Relaxed structures: SnSi4C3Ge2

In SnSi4C3Ge2, one Ge atom in 8 (site 1 of 2) was replaced by P, As or Sb. All runs used one cell of 40 atoms, in which the atoms and the lattice relaxed.

P substituting for Ge (site 1 of 2) in SnSi4C3Ge2 (R3m), 1 in 8, relaxed in PBE:
{"group": "R3m", "cell": {"a": 6.983, "c": 44.24}, "sites": [["C", "3a", 0, 0, 0.2063], ["C", "3a", 0, 0, 0.5936], ["C", "3a", 0, 0, 0.9964], ["C", "9b", 0.0008, 0.5004, 0.5941], ["C", "9b", 0.1673, 0.3346, 0.329], ["C", "9b", 0.1681, 0.3362, 0.5389], ["Ge", "3a", 0, 0, 0.3947], ["Ge", "9b", 0.0043, 0.5022, 0.8051], ["Ge", "9b", 0.0062, 0.5031, 0.3952], ["P", "3a", 0, 0, 0.8081], ["Si", "3a", 0, 0, 0.1636], ["Si", "3a", 0, 0, 0.3405], ["Si", "3a", 0, 0, 0.5515], ["Si", "3a", 0, 0, 0.7554], ["Si", "9b", 0.0004, 0.5002, 0.5521], ["Si", "9b", 0.0012, 0.5006, 0.752], ["Si", "9b", 0.0013, 0.5006, 0.1627], ["Si", "9b", 0.003, 0.5015, 0.3407], ["Sn", "3a", 0, 0, 0.9456], ["Sn", "9b", 0.1669, 0.3338, 0.2783]]}

As substituting for Ge (site 1 of 2) in SnSi4C3Ge2 (R3m), 1 in 8, relaxed in PBE:
{"group": "R3m", "cell": {"a": 7.005, "c": 44.345}, "sites": [["As", "3a", 0, 0, 0.8066], ["C", "3a", 0, 0, 0.2064], ["C", "3a", 0, 0, 0.594], ["C", "3a", 0, 0, 0.9959], ["C", "9b", 0.0003, 0.5001, 0.5943], ["C", "9b", 0.1669, 0.3339, 0.329], ["C", "9b", 0.1678, 0.3356, 0.5394], ["Ge", "3a", 0, 0, 0.3946], ["Ge", "9b", 0.0044, 0.5022, 0.8053], ["Ge", "9b", 0.1671, 0.3342, 0.7282], ["Si", "3a", 0, 0, 0.1636], ["Si", "3a", 0, 0, 0.3405], ["Si", "3a", 0, 0, 0.552], ["Si", "3a", 0, 0, 0.752], ["Si", "9b", 0.0003, 0.5002, 0.5523], ["Si", "9b", 0.001, 0.5005, 0.3405], ["Si", "9b", 0.0084, 0.5042, 0.1633], ["Si", "9b", 0.167, 0.334, 0.0855], ["Sn", "3a", 0, 0, 0.9453], ["Sn", "9b", 0.1668, 0.3336, 0.2785]]}

Sb substituting for Ge (site 1 of 2) in SnSi4C3Ge2 (R3m), 1 in 8, relaxed in PBE:
{"group": "R3m", "cell": {"a": 7.03, "c": 44.638}, "sites": [["C", "3a", 0, 0, 0.2065], ["C", "3a", 0, 0, 0.5947], ["C", "3a", 0, 0, 0.9948], ["C", "9b", 0.0008, 0.5004, 0.9958], ["C", "9b", 0.167, 0.334, 0.9278], ["C", "9b", 0.1674, 0.3347, 0.5403], ["Ge", "3a", 0, 0, 0.3944], ["Ge", "9b", 0.0037, 0.5019, 0.8058], ["Ge", "9b", 0.1735, 0.347, 0.7274], ["Sb", "3a", 0, 0, 0.8028], ["Si", "3a", 0, 0, 0.164], ["Si", "3a", 0, 0, 0.3405], ["Si", "3a", 0, 0, 0.553], ["Si", "3a", 0, 0, 0.7457], ["Si", "9b", 0.0167, 0.5084, 0.1647], ["Si", "9b", 0.1667, 0.3335, 0.8861], ["Si", "9b", 0.1683, 0.3366, 0.6735], ["Si", "9b", 0.1687, 0.3373, 0.0859], ["Sn", "3a", 0, 0, 0.9449], ["Sn", "9b", 0.0003, 0.5001, 0.9455]]}
